Relaxed structures: Al2NP

Films of Al2NP with (010) faces were cut to different thicknesses. Each has the bulk's composition, and bare surfaces. Indices refer to the conventional cell of the ordered crystal (Cm). The in-plane lattice was held at the bulk's, and all atoms relaxed.

Al2NP (Cm), relaxed in HSE06:
{"group": "Cm", "cell": {"a": 11.41, "b": 3.458, "c": 6.05, "beta": 100.98}, "sites": [["Al", "2a", 0.0234, 0, 0.0538], ["Al", "2a", 0.2366, 0, 0.7894], ["Al", "2a", 0.262, 0.5, 0.2148], ["Al", "2a", 0.4754, 0, 0.451], ["N", "2a", 0.1966, 0, 0.0795], ["N", "2a", 0.4321, 0.5, 0.2953], ["P", "2a", 0.1813, 0.5, 0.5425], ["P", "2a", 0.4427, 0, 0.8235]]}

Al2NP (Cm), relaxed in PBEsol:
{"group": "Cm", "cell": {"a": 11.417, "b": 3.462, "c": 6.052, "beta": 101.09}, "sites": [["Al", "2a", 0.0237, 0, 0.0552], ["Al", "2a", 0.2364, 0, 0.789], ["Al", "2a", 0.2619, 0.5, 0.2137], ["Al", "2a", 0.475, 0, 0.4509], ["N", "2a", 0.1968, 0, 0.0801], ["N", "2a", 0.432, 0.5, 0.296], ["P", "2a", 0.1813, 0.5, 0.5414], ["P", "2a", 0.4428, 0, 0.8238]]}

Al2NP (Cm), relaxed in r2SCAN+D4:
{"group": "Cm", "cell": {"a": 11.397, "b": 3.453, "c": 6.038, "beta": 101.0}, "sites": [["Al", "2a", 0.0231, 0, 0.0532], ["Al", "2a", 0.2369, 0, 0.7893], ["Al", "2a", 0.2618, 0.5, 0.2154], ["Al", "2a", 0.4756, 0, 0.4512], ["N", "2a", 0.1965, 0, 0.0795], ["N", "2a", 0.432, 0.5, 0.2954], ["P", "2a", 0.1813, 0.5, 0.5428], ["P", "2a", 0.4427, 0, 0.8232]]}

The (010) surface of Al2NP (Cm), 3.5 Å film, relaxed in HSE06:
16
Lattice="6.0497 0.0053 0 -2.1843 11.1996 0 0 0 14.731" pbc="T T F"
P 1.12 1.092 5.745
P 1.047 8.949 5.855
Al 0.768 11.149 6.512
Al 2.816 8.101 7.083
Al 3.605 11.012 7.072
Al 0.679 2.852 7.188
N 5.147 3.724 7.199
N 3.178 6.345 7.308
N 4.27 0.745 7.423
Al -0.414 8.451 7.543
N 4.055 9.324 7.532
Al 3.908 2.501 7.648
Al 4.697 5.412 7.658
Al 1.861 5.549 8.219
P 2.139 3.349 8.876
P 0.027 6.692 8.986

The (010) surface of Al2NP (Cm), 3.5 Å film, relaxed in PBEsol:
16
Lattice="6.0518 -0.0005 0 -2.1959 11.2036 0 0 0 14.731" pbc="T T F"
P 1.126 1.096 5.737
P 1.044 8.952 5.831
Al 0.747 11.14 6.538
Al 2.797 8.106 7.093
Al 3.599 11.015 7.073
Al 0.682 2.843 7.202
N 5.149 3.723 7.185
N 3.172 6.34 7.282
N 4.27 0.738 7.449
Al -0.416 8.445 7.529
N 4.051 9.325 7.546
Al 3.895 2.504 7.637
Al 4.697 5.414 7.658
Al 1.845 5.538 8.193
P 2.141 3.35 8.899
P 0.028 6.698 8.994

The (010) surface of Al2NP (Cm), 3.5 Å film, relaxed in r2SCAN:
16
Lattice="6.0566 0.0067 0 -2.1843 11.2187 0 0 0 14.731" pbc="T T F"
P 1.122 1.091 5.757
P 1.051 8.969 5.858
Al 0.773 11.167 6.515
Al 2.821 8.116 7.08
Al 3.612 11.033 7.08
Al 0.681 2.858 7.189
N 5.152 3.731 7.196
N 3.182 6.356 7.299
N 4.274 0.746 7.432
Al -0.412 8.468 7.542
N 4.06 9.34 7.535
Al 3.913 2.507 7.651
Al 4.704 5.423 7.651
Al 1.865 5.558 8.215
P 2.143 3.359 8.873
P 0.03 6.7 8.974

The (010) surface of Al2NP (Cm), 3.5 Å film, relaxed in r2SCAN+D4:
16
Lattice="6.0383 0.0043 0 -2.1821 11.1855 0 0 0 14.731" pbc="T T F"
P 1.118 1.091 5.745
P 1.041 8.934 5.85
Al 0.766 11.132 6.508
Al 2.808 8.091 7.079
Al 3.6 11.001 7.079
Al 0.681 2.85 7.185
N 5.136 3.72 7.191
N 3.167 6.333 7.297
N 4.258 0.74 7.434
Al -0.41 8.443 7.546
N 4.045 9.313 7.54
Al 3.899 2.498 7.652
Al 4.691 5.409 7.652
Al 1.857 5.539 8.223
P 2.132 3.341 8.881
P 0.027 6.684 8.986

The (010) surface of Al2NP (Cm), 5.2 Å film, relaxed in HSE06:
24
Lattice="6.0497 0.0053 0 -2.1843 11.1996 0 0 0 16.4619" pbc="T T F"
P 0.847 0.578 6.132
P 1.033 9.141 6.129
Al 0.486 2.761 6.642
N 4.92 3.541 6.692
Al 4.681 5.336 6.737
N 3.251 6.425 6.704
Al 3.036 0.102 6.797
Al 3.052 8.218 6.818
N 4.094 0.776 8.231
Al 4.151 2.741 8.231
P 1.996 3.55 8.231
Al 2.311 5.854 8.231
P 0.079 6.409 8.231
Al -0.177 8.704 8.231
N 3.964 9.143 8.231
Al 3.698 11.089 8.231
Al 3.052 8.218 9.644
Al 3.036 0.102 9.664
Al 4.681 5.336 9.725
Al 0.486 2.761 9.82
N 4.92 3.541 9.77
N 3.251 6.425 9.758
P 0.847 0.578 10.33
P 1.033 9.141 10.333

The (010) surface of Al2NP (Cm), 5.2 Å film, relaxed in PBEsol:
24
Lattice="6.0518 -0.0005 0 -2.1959 11.2036 0 0 0 16.4619" pbc="T T F"
P 0.838 0.56 6.118
P 1.01 9.134 6.114
Al 0.487 2.749 6.643
N 4.914 3.529 6.679
Al 4.685 5.332 6.738
N 3.248 6.425 6.687
Al 3.034 0.097 6.797
Al 3.041 8.225 6.815
N 4.101 0.774 8.231
Al 4.154 2.736 8.231
P 1.998 3.553 8.231
Al 2.319 5.861 8.231
P 0.083 6.425 8.231
Al -0.183 8.728 8.231
N 3.955 9.153 8.231
Al 3.695 11.1 8.231
Al 3.041 8.225 9.647
Al 3.034 0.097 9.665
Al 4.685 5.332 9.724
Al 0.487 2.749 9.819
N 4.914 3.529 9.783
N 3.248 6.425 9.775
P 0.838 0.56 10.343
P 1.01 9.134 10.348

The (010) surface of Al2NP (Cm), 5.2 Å film, relaxed in r2SCAN:
24
Lattice="6.0566 0.0067 0 -2.1843 11.2187 0 0 0 16.4619" pbc="T T F"
P 0.847 0.586 6.135
P 1.04 9.154 6.13
Al 0.487 2.77 6.64
N 4.924 3.549 6.695
Al 4.689 5.347 6.733
N 3.257 6.437 6.705
Al 3.037 0.099 6.793
Al 3.061 8.233 6.814
N 4.095 0.777 8.231
Al 4.15 2.746 8.231
P 1.997 3.559 8.231
Al 2.315 5.863 8.231
P 0.082 6.416 8.231
Al -0.173 8.713 8.231
N 3.973 9.16 8.231
Al 3.704 11.112 8.231
Al 3.061 8.233 9.648
Al 3.037 0.099 9.669
Al 4.689 5.347 9.729
Al 0.487 2.77 9.822
N 4.924 3.549 9.767
N 3.257 6.437 9.757
P 0.847 0.586 10.327
P 1.04 9.154 10.332

The (010) surface of Al2NP (Cm), 5.2 Å film, relaxed in r2SCAN+D4:
24
Lattice="6.0383 0.0043 0 -2.1821 11.1855 0 0 0 16.4619" pbc="T T F"
P 0.841 0.579 6.132
P 1.031 9.125 6.128
Al 0.486 2.76 6.637
N 4.906 3.534 6.693
Al 4.675 5.33 6.731
N 3.243 6.417 6.703
Al 3.029 0.099 6.792
Al 3.05 8.211 6.813
N 4.082 0.772 8.231
Al 4.137 2.735 8.231
P 1.989 3.546 8.231
Al 2.307 5.845 8.231
P 0.08 6.398 8.231
Al -0.174 8.69 8.231
N 3.957 9.134 8.231
Al 3.69 11.079 8.231
Al 3.05 8.211 9.649
Al 3.029 0.099 9.67
Al 4.675 5.33 9.731
Al 0.486 2.76 9.825
N 4.906 3.534 9.769
N 3.243 6.417 9.759
P 0.841 0.579 10.33
P 1.031 9.125 10.334

The (010) surface of Al2NP (Cm), 6.9 Å film, relaxed in HSE06:
32
Lattice="6.0497 0.0053 0 -2.1843 11.1996 0 0 0 18.1929" pbc="T T F"
P 0.903 0.621 6.005
P 0.968 9.156 6.057
Al 0.564 2.757 6.704
N 4.999 3.528 6.81
Al 2.999 0.1 6.875
Al 4.607 5.287 6.881
N 3.193 6.413 6.855
Al 2.883 8.185 6.901
Al -0.32 8.625 8.009
Al 3.7 11.06 8.011
N 4.163 0.767 8.193
N 3.88 9.119 8.187
Al 4.262 2.713 8.295
P 2.077 3.54 8.261
Al 2.24 5.827 8.316
P -0.029 6.35 8.314
Al 3.333 0.227 9.876
P 1.063 0.75 9.879
Al 3.17 8.312 9.898
P 0.985 9.139 9.932
N 4.972 3.519 10.006
N 3.071 6.366 10
Al 0.773 3.026 10.183
Al 4.793 5.461 10.182
N 4.285 0.813 11.338
Al 3.975 2.585 11.292
Al 1.907 5.7 11.318
Al 3.514 10.887 11.312
N 3.906 9.128 11.383
Al -0.528 8.357 11.489
P 2.06 3.557 12.136
P -0.189 6.221 12.188

The (010) surface of Al2NP (Cm), 6.9 Å film, relaxed in PBEsol:
32
Lattice="6.0518 -0.0005 0 -2.1959 11.2036 0 0 0 18.1929" pbc="T T F"
P 0.894 0.597 5.996
P 0.95 9.163 6.042
Al 0.565 2.74 6.705
N 4.993 3.513 6.795
N 3.188 6.414 6.829
Al 2.991 0.098 6.893
Al 4.606 5.281 6.877
Al 2.869 8.193 6.896
Al -0.325 8.64 8.004
Al 3.693 11.063 8.017
N 4.169 0.765 8.205
N 3.873 9.122 8.191
Al 4.267 2.71 8.301
P 2.079 3.536 8.26
Al 2.24 5.829 8.304
P -0.03 6.359 8.312
Al 3.338 0.227 9.889
P 1.068 0.757 9.881
Al 3.169 8.312 9.892
P 0.981 9.138 9.933
N 4.971 3.52 10.002
N 3.071 6.367 9.988
Al 0.773 3.038 10.189
Al 4.791 5.461 10.176
Al 3.967 2.591 11.297
Al 1.893 5.7 11.3
Al 3.508 10.883 11.316
N 4.286 0.812 11.364
N 3.895 9.115 11.398
Al -0.533 8.341 11.488
P 2.048 3.561 12.151
P -0.204 6.199 12.197

The (010) surface of Al2NP (Cm), 6.9 Å film, relaxed in r2SCAN:
32
Lattice="6.0566 0.0067 0 -2.1843 11.2187 0 0 0 18.1929" pbc="T T F"
P 0.904 0.628 6.015
P 0.976 9.168 6.064
Al 0.564 2.768 6.696
N 5.001 3.537 6.806
Al 3.009 0.098 6.863
Al 4.614 5.3 6.87
N 3.197 6.425 6.853
Al 2.897 8.201 6.897
Al -0.316 8.635 8.015
Al 3.709 11.083 8.017
N 4.165 0.768 8.193
N 3.888 9.135 8.191
Al 4.259 2.718 8.288
P 2.076 3.549 8.253
Al 2.24 5.836 8.313
P -0.028 6.358 8.303
Al 3.332 0.226 9.88
P 1.064 0.748 9.889
Al 3.167 8.328 9.905
P 0.984 9.158 9.94
N 4.981 3.526 10.002
N 3.073 6.377 10
Al 0.777 3.026 10.178
Al 4.801 5.473 10.176
N 4.289 0.815 11.34
Al 3.989 2.591 11.296
Al 1.917 5.707 11.329
Al 3.522 10.91 11.323
N 3.908 9.146 11.387
Al -0.528 8.377 11.497
P 2.068 3.558 12.128
P -0.188 6.237 12.178

The (010) surface of Al2NP (Cm), 6.9 Å film, relaxed in r2SCAN+D4:
32
Lattice="6.0383 0.0043 0 -2.1821 11.1855 0 0 0 18.1929" pbc="T T F"
P 0.898 0.621 6.014
P 0.967 9.14 6.063
Al 0.563 2.758 6.696
N 4.982 3.521 6.804
N 3.183 6.404 6.85
Al 3 0.099 6.866
Al 4.599 5.282 6.868
Al 2.885 8.177 6.896
Al -0.317 8.611 8.014
Al 3.694 11.049 8.019
N 4.153 0.764 8.197
N 3.873 9.107 8.193
Al 4.247 2.709 8.291
P 2.069 3.535 8.256
Al 2.232 5.817 8.312
P -0.03 6.338 8.305
Al 3.324 0.225 9.88
P 1.061 0.745 9.888
Al 3.156 8.302 9.902
P 0.978 9.128 9.937
N 4.964 3.514 10
N 3.062 6.357 9.996
Al 0.774 3.018 10.179
Al 4.785 5.456 10.173
N 4.274 0.811 11.343
Al 3.976 2.585 11.297
Al 1.909 5.692 11.327
Al 3.508 10.875 11.325
N 3.891 9.114 11.389
Al -0.528 8.351 11.497
P 2.058 3.547 12.129
P -0.193 6.214 12.179

The (010) surface of Al2NP (Cm), 8.7 Å film, relaxed in HSE06:
40
Lattice="6.0497 0.0053 0 -2.1843 11.1996 0 0 0 19.9238" pbc="T T F"
P 0.854 0.557 6.07
P 1.03 9.205 6.092
Al 0.473 2.716 6.656
N 4.917 3.499 6.792
Al 4.585 5.274 6.801
N 3.194 6.413 6.853
Al 2.97 0.109 6.959
Al 2.916 8.184 6.957
Al -0.267 8.64 8.043
P 2.017 3.542 8.143
Al 3.663 11.031 8.091
P 0.01 6.351 8.153
N 4.125 0.779 8.299
Al 4.177 2.713 8.307
Al 2.256 5.835 8.341
N 3.921 9.099 8.271
Al 3.325 0.24 9.962
P 0.967 0.65 9.962
Al 0.677 2.959 9.962
N 4.895 3.472 9.962
Al 4.83 5.443 9.962
N 3.14 6.379 9.962
Al 3.281 8.337 9.962
P 1.022 9.142 9.962
N 4.125 0.779 11.625
Al 4.177 2.713 11.617
Al 2.256 5.835 11.582
N 3.921 9.099 11.653
P 2.017 3.542 11.781
P 0.01 6.351 11.771
Al 3.663 11.031 11.833
Al -0.267 8.64 11.881
Al 2.97 0.109 12.965
Al 2.916 8.184 12.967
N 4.917 3.499 13.132
Al 4.585 5.274 13.123
N 3.194 6.413 13.07
Al 0.473 2.716 13.268
P 1.03 9.205 13.832
P 0.854 0.557 13.854

The (010) surface of Al2NP (Cm), 8.7 Å film, relaxed in PBEsol:
40
Lattice="6.0518 -0.0005 0 -2.1959 11.2036 0 0 0 19.9238" pbc="T T F"
P 0.847 0.535 6.054
P 1.008 9.208 6.073
Al 0.472 2.7 6.656
N 4.909 3.484 6.775
Al 4.582 5.268 6.799
N 3.186 6.414 6.835
Al 2.962 0.106 6.968
Al 2.897 8.191 6.955
Al -0.277 8.653 8.035
P 2.021 3.543 8.137
Al 3.656 11.034 8.089
P 0.009 6.359 8.151
N 4.132 0.777 8.301
Al 4.181 2.709 8.308
Al 2.258 5.839 8.34
N 3.91 9.104 8.272
Al 3.331 0.232 9.962
P 0.976 0.651 9.962
Al 0.68 2.963 9.962
N 4.895 3.47 9.962
Al 4.83 5.44 9.962
N 3.142 6.382 9.962
Al 3.278 8.338 9.962
P 1.014 9.134 9.962
N 4.132 0.777 11.623
Al 4.181 2.709 11.615
Al 2.258 5.839 11.584
N 3.91 9.104 11.652
P 2.021 3.543 11.787
P 0.009 6.359 11.773
Al 3.656 11.034 11.835
Al -0.277 8.653 11.889
Al 2.962 0.106 12.956
Al 2.897 8.191 12.969
N 4.909 3.484 13.149
Al 4.582 5.268 13.125
N 3.186 6.414 13.089
Al 0.472 2.7 13.268
P 0.847 0.535 13.87
P 1.008 9.208 13.851

The (010) surface of Al2NP (Cm), 8.7 Å film, relaxed in r2SCAN:
40
Lattice="6.0566 0.0067 0 -2.1843 11.2187 0 0 0 19.9238" pbc="T T F"
P 0.855 0.567 6.073
P 1.037 9.215 6.092
Al 0.475 2.727 6.653
N 4.922 3.508 6.792
Al 4.595 5.287 6.795
Al 2.979 0.106 6.942
N 3.2 6.424 6.851
Al 2.929 8.199 6.949
Al -0.262 8.65 8.042
P 2.018 3.551 8.144
Al 3.67 11.054 8.09
P 0.012 6.36 8.152
N 4.124 0.779 8.295
Al 4.176 2.717 8.304
Al 2.259 5.844 8.338
N 3.929 9.116 8.269
Al 3.321 0.239 9.962
P 0.963 0.652 9.962
Al 0.676 2.96 9.962
N 4.899 3.477 9.962
Al 4.837 5.455 9.962
N 3.144 6.392 9.962
Al 3.28 8.354 9.962
P 1.023 9.161 9.962
N 4.124 0.779 11.629
Al 4.176 2.717 11.62
Al 2.259 5.844 11.586
N 3.929 9.116 11.655
P 2.018 3.551 11.78
P 0.012 6.36 11.772
Al 3.67 11.054 11.834
Al -0.262 8.65 11.881
Al 2.979 0.106 12.981
Al 2.929 8.199 12.975
N 4.922 3.508 13.132
Al 4.595 5.287 13.129
N 3.2 6.424 13.073
Al 0.475 2.727 13.271
P 1.037 9.215 13.832
P 0.855 0.567 13.85

The (010) surface of Al2NP (Cm), 8.7 Å film, relaxed in r2SCAN+D4:
40
Lattice="6.0383 0.0043 0 -2.1821 11.1855 0 0 0 19.9238" pbc="T T F"
P 0.849 0.559 6.075
P 1.028 9.186 6.094
Al 0.474 2.717 6.654
N 4.903 3.492 6.792
Al 4.58 5.269 6.795
Al 2.969 0.108 6.945
N 3.186 6.404 6.852
Al 2.918 8.177 6.951
Al -0.264 8.626 8.046
P 2.01 3.539 8.148
Al 3.655 11.019 8.094
P 0.01 6.341 8.157
N 4.112 0.775 8.299
Al 4.163 2.707 8.307
Al 2.251 5.827 8.341
N 3.914 9.088 8.272
Al 3.311 0.237 9.962
P 0.962 0.65 9.962
Al 0.674 2.952 9.962
N 4.883 3.465 9.962
Al 4.82 5.435 9.962
N 3.133 6.372 9.962
Al 3.27 8.328 9.962
P 1.018 9.131 9.962
N 4.112 0.775 11.625
Al 4.163 2.707 11.617
Al 2.251 5.827 11.583
N 3.914 9.088 11.651
P 2.01 3.539 11.776
P 0.01 6.341 11.767
Al 3.655 11.019 11.83
Al -0.264 8.626 11.878
Al 2.969 0.108 12.979
Al 2.918 8.177 12.973
N 4.903 3.492 13.132
Al 4.58 5.269 13.129
N 3.186 6.404 13.072
Al 0.474 2.717 13.27
P 0.849 0.559 13.849
P 1.028 9.186 13.829
